Relaxed structures: Co2NiSi6

Films of Co2NiSi6 with (110) faces were cut to different thicknesses. Each has the bulk's composition, and bare surfaces. Indices refer to the conventional cell of the ordered crystal (Immm). On the cubic axes of the simpler crystal in which Co and Ni aren't told apart, (110) is of the type {111}. The in-plane lattice was held at the bulk's, and all atoms relaxed.

The (110) surface of Co2NiSi6 (Immm), 6.1 Å film, relaxed in LDA (VASP):
18
Lattice="6.4857 0.0008 0 -3.2374 5.6199 0 0 0 17.6031" pbc="T T F"
Si 0.01 0.017 6.59
Si 3.268 1.847 6.589
Si -0.031 3.754 6.589
Co 2.16 0.004 7.274
Co -1.075 1.873 7.274
Ni 2.164 3.744 7.254
Si 4.317 0.012 8.046
Si 1.077 1.864 8.024
Si -2.145 3.747 8.046
Si 5.392 1.872 9.557
Si 2.17 3.754 9.579
Si -1.07 5.606 9.557
Ni 1.083 1.874 10.349
Co 4.322 3.745 10.329
Co 1.087 5.615 10.329
Si 3.278 1.864 11.014
Si -0.021 3.771 11.014
Si 3.237 5.602 11.013

The (110) surface of Co2NiSi6 (Immm), 12.2 Å film, relaxed in LDA (VASP):
36
Lattice="6.4857 0.0008 0 -3.2374 5.6199 0 0 0 23.7236" pbc="T T F"
Si 0.009 0.015 6.605
Si 3.264 1.842 6.605
Si -0.034 3.748 6.605
Co 5.406 1.871 7.294
Ni 2.161 3.74 7.27
Co -1.078 5.618 7.294
Si 4.317 0.008 8.042
Si 1.075 1.86 8.017
Si -2.149 3.744 8.042
Si 5.381 1.874 9.561
Si 2.17 3.755 9.571
Si -1.063 5.598 9.561
Ni 1.08 1.869 10.338
Co 4.32 3.747 10.343
Co 1.089 5.614 10.343
Si 3.264 1.866 11.098
Si -0.013 3.76 11.098
Si 3.24 5.607 11.087
Si 4.302 0.004 12.626
Si 1.089 1.884 12.637
Si -2.144 3.73 12.626
Ni 0.001 0.001 13.386
Co 3.24 1.877 13.381
Co 0.009 3.744 13.381
Si 5.392 1.893 14.163
Si 2.159 3.735 14.152
Si -1.052 5.617 14.163
Si 0.005 0.009 15.706
Si 3.25 1.863 15.682
Si -0.008 3.746 15.682
Co 2.16 0 16.43
Co -1.079 1.872 16.43
Ni 2.167 3.75 16.453
Si 4.302 0.028 17.119
Si 1.072 1.855 17.119
Si -2.123 3.742 17.119
